Crystal record: CdSn4S2Te3 (I4/mmm)

This crystal was modelled from PbSn4S2Te3 (I4/mmm; itself made from PbSn4Te5 by substitution) by replacing Pb by Cd.

We optimised the atoms and lattice with plane-wave r2SCAN in our DFT code, keeping the symmetry. For comparison we relaxed it with PBEsol (our DFT code), the machine-learned potential PET-MAD-S 1.6 and the hybrid HSEsol (our DFT code).

Computing times, on virtual CPUs of a shared AMD EPYC server
Method | k-points | One run
r2SCAN (our DFT code) | 7×7×7 | 1.7 min on 1 CPU
r2SCAN (VASP) | 7×7×7 | not given
PBEsol (our DFT code) | 7×7×7 | 61 s on 1 CPU
r2SCAN+SOC (our DFT code) | 7×7×7 | 1.7 min on 4 CPUs
HSE06 (our DFT code) | 7×7×7 | 45 s on 16 CPUs
HSEsol (our DFT code) | 7×7×7 | 38 s on 16 CPUs
PET-MAD-S 1.6 | n/a | under 1 s on 1 CPU
One run is the wall time to compute the 10-atom cell from scratch, at fixed geometry with those k-points, plus any analysis of its bands, orbitals and charges, which differs between methods.

A machine-learned potential finds that this structure, once disturbed, distorts and gains at least 32 meV per atom. The formation energy's elemental references include the S8 molecule. HSEsol tends to make a metal's bands too wide and its moments too large, so a GGA is often nearer to measurement. HSEsol is HSE06's screened hybrid on PBEsol in place of PBE. The density of states is a broadened average over interpolated bands, and can be 20% or more from the value at the Fermi level itself.

{"space_group": "I4/mmm (No. 139)", "abc_angstrom": [4.286, 4.286, 31.455], "angles": [90, 90, 90], "sites": [["S", "4e", 0, 0, 0.1024], ["Sn", "4e", 0, 0, 0.3993], ["Sn", "4e", 0, 0, 0.1883], ["Te", "2b", 0, 0, 0.5], ["Te", "4e", 0, 0, 0.3002], ["Cd", "2a", 0, 0, 0]]}

Formation energy (eV/atom): r2SCAN gives −0.300, PBEsol gives −0.303, PET-MAD-S 1.6 gives −0.322
Volume per atom (Å³): r2SCAN gives 28.89, PBEsol gives 27.52, PET-MAD-S 1.6 gives 28.91, HSEsol gives 27.62
Density of states at E_F (states/eV per atom): r2SCAN gives 0.21, PBEsol gives 0.25, HSEsol gives 0.19

It has no band gap in r2SCAN. It has none in HSE06 or HSEsol either.

At 0 K, PBEsol finds it unstable, with imaginary vibration at the zone centre (down to 82i cm⁻¹).